Relaxed structures: HfPtSi

Biaxial strain was applied to HfPtSi in the (111) plane. Positive strain is tensile. Indices refer to the conventional cell of the ordered crystal (F-43m). The atoms and the rest of the lattice relaxed, so that the only stress is the imposed one.

HfPtSi (F-43m), relaxed in RPBE (GPAW):
{"group": "F-43m", "cell": {"a": 6.141}, "sites": [["Hf", "4a", 0, 0, 0], ["Pt", "4c", 0.25, 0.25, 0.25], ["Si", "4b", 0, 0, 0.5]]}

HfPtSi (F-43m), relaxed in rSCAN (VASP):
{"group": "F-43m", "cell": {"a": 6.062}, "sites": [["Hf", "4a", 0, 0, 0], ["Pt", "4d", 0.25, 0.25, 0.75], ["Si", "4b", 0, 0, 0.5]]}

HfPtSi (F-43m), -1.5% biaxial strain in the (111) plane, relaxed in PBEsol (Quantum ESPRESSO):
{"group": "R3m", "cell": {"a": 4.213, "c": 10.614}, "sites": [["Hf", "3a", 0, 0, 0.002], ["Pt", "3a", 0, 0, 0.2488], ["Si", "3a", 0, 0, 0.4991]]}

HfPtSi (F-43m), -1.5% biaxial strain in the (111) plane, relaxed in RPBE (GPAW):
{"group": "R3m", "cell": {"a": 4.277, "c": 10.769}, "sites": [["Hf", "3a", 0, 0, 0.998], ["Pt", "3a", 0, 0, 0.7512], ["Si", "3a", 0, 0, 0.5009]]}

HfPtSi (F-43m), -1.5% biaxial strain in the (111) plane, relaxed in rSCAN (VASP):
{"group": "R3m", "cell": {"a": 4.222, "c": 10.629}, "sites": [["Hf", "3a", 0, 0, 0.9981], ["Pt", "3a", 0, 0, 0.7511], ["Si", "3a", 0, 0, 0.5008]]}

HfPtSi (F-43m), -1.5% biaxial strain in the (111) plane, relaxed in vdW-DF-cx (SIESTA):
{"group": "R3m", "cell": {"a": 4.224, "c": 10.637}, "sites": [["Hf", "3a", 0, 0, 0.0021], ["Pt", "3a", 0, 0, 0.2491], ["Si", "3a", 0, 0, 0.4988]]}

HfPtSi (F-43m), -0.75% biaxial strain in the (111) plane, relaxed in PBEsol (Quantum ESPRESSO):
{"group": "R3m", "cell": {"a": 4.245, "c": 10.545}, "sites": [["Hf", "3a", 0, 0, 0.999], ["Pt", "3a", 0, 0, 0.7506], ["Si", "3a", 0, 0, 0.5004]]}

HfPtSi (F-43m), -0.75% biaxial strain in the (111) plane, relaxed in RPBE (GPAW):
{"group": "R3m", "cell": {"a": 4.31, "c": 10.701}, "sites": [["Hf", "3a", 0, 0, 0.001], ["Pt", "3a", 0, 0, 0.2494], ["Si", "3a", 0, 0, 0.4996]]}

HfPtSi (F-43m), -0.75% biaxial strain in the (111) plane, relaxed in rSCAN (VASP):
{"group": "R3m", "cell": {"a": 4.254, "c": 10.563}, "sites": [["Hf", "3a", 0, 0, 0.9991], ["Pt", "3a", 0, 0, 0.7505], ["Si", "3a", 0, 0, 0.5004]]}

HfPtSi (F-43m), -0.75% biaxial strain in the (111) plane, relaxed in vdW-DF-cx (SIESTA):
{"group": "R3m", "cell": {"a": 4.257, "c": 10.571}, "sites": [["Hf", "3a", 0, 0, 0.9989], ["Pt", "3a", 0, 0, 0.7505], ["Si", "3a", 0, 0, 0.5006]]}

HfPtSi (F-43m), +0.75% biaxial strain in the (111) plane, relaxed in PBEsol (Quantum ESPRESSO):
{"group": "R3m", "cell": {"a": 4.31, "c": 10.414}, "sites": [["Hf", "3a", 0, 0, 0.999], ["Pt", "3a", 0, 0, 0.2505], ["Si", "3a", 0, 0, 0.5005]]}

HfPtSi (F-43m), +0.75% biaxial strain in the (111) plane, relaxed in RPBE (GPAW):
{"group": "R3m", "cell": {"a": 4.375, "c": 10.574}, "sites": [["Hf", "3a", 0, 0, 0.999], ["Pt", "3a", 0, 0, 0.2505], ["Si", "3a", 0, 0, 0.5005]]}

HfPtSi (F-43m), +0.75% biaxial strain in the (111) plane, relaxed in rSCAN (VASP):
{"group": "R3m", "cell": {"a": 4.319, "c": 10.44}, "sites": [["Hf", "3a", 0, 0, 0.9991], ["Pt", "3a", 0, 0, 0.2505], ["Si", "3a", 0, 0, 0.5004]]}

HfPtSi (F-43m), +0.75% biaxial strain in the (111) plane, relaxed in vdW-DF-cx (SIESTA):
{"group": "R3m", "cell": {"a": 4.321, "c": 10.44}, "sites": [["Hf", "3a", 0, 0, 0.9989], ["Pt", "3a", 0, 0, 0.2505], ["Si", "3a", 0, 0, 0.5006]]}

HfPtSi (F-43m), +1.5% biaxial strain in the (111) plane, relaxed in PBEsol (Quantum ESPRESSO):
{"group": "R3m", "cell": {"a": 4.342, "c": 10.354}, "sites": [["Hf", "3a", 0, 0, 0.998], ["Pt", "3a", 0, 0, 0.251], ["Si", "3a", 0, 0, 0.5009]]}

HfPtSi (F-43m), +1.5% biaxial strain in the (111) plane, relaxed in RPBE (GPAW):
{"group": "R3m", "cell": {"a": 4.407, "c": 10.515}, "sites": [["Hf", "3a", 0, 0, 0.998], ["Pt", "3a", 0, 0, 0.251], ["Si", "3a", 0, 0, 0.5009]]}

HfPtSi (F-43m), +1.5% biaxial strain in the (111) plane, relaxed in rSCAN (VASP):
{"group": "R3m", "cell": {"a": 4.351, "c": 10.382}, "sites": [["Hf", "3a", 0, 0, 0.9981], ["Pt", "3a", 0, 0, 0.251], ["Si", "3a", 0, 0, 0.5009]]}

HfPtSi (F-43m), +1.5% biaxial strain in the (111) plane, relaxed in vdW-DF-cx (SIESTA):
{"group": "R3m", "cell": {"a": 4.353, "c": 10.375}, "sites": [["Hf", "3a", 0, 0, 0.9979], ["Pt", "3a", 0, 0, 0.2509], ["Si", "3a", 0, 0, 0.5013]]}

HfPtSi (F-43m), +1.5% biaxial strain in the (111) plane, other dimensions held, relaxed in PBEsol (Quantum ESPRESSO):
{"group": "R3m", "cell": {"a": 4.342, "c": 10.478}, "sites": [["Hf", "3a", 0, 0, 0.9989], ["Pt", "3a", 0, 0, 0.2506], ["Si", "3a", 0, 0, 0.5004]]}

HfPtSi (F-43m), +1.5% biaxial strain in the (111) plane, other dimensions held, relaxed in RPBE (GPAW):
{"group": "R3m", "cell": {"a": 4.407, "c": 10.636}, "sites": [["Hf", "3a", 0, 0, 0.9989], ["Pt", "3a", 0, 0, 0.2506], ["Si", "3a", 0, 0, 0.5005]]}

HfPtSi (F-43m), +1.5% biaxial strain in the (111) plane, other dimensions held, relaxed in rSCAN (VASP):
{"group": "R3m", "cell": {"a": 4.351, "c": 10.5}, "sites": [["Hf", "3a", 0, 0, 0.999], ["Pt", "3a", 0, 0, 0.2506], ["Si", "3a", 0, 0, 0.5004]]}

HfPtSi (F-43m), +1.5% biaxial strain in the (111) plane, other dimensions held, relaxed in vdW-DF-cx (SIESTA):
{"group": "R3m", "cell": {"a": 4.353, "c": 10.505}, "sites": [["Hf", "3a", 0, 0, 0.9988], ["Pt", "3a", 0, 0, 0.2505], ["Si", "3a", 0, 0, 0.5007]]}
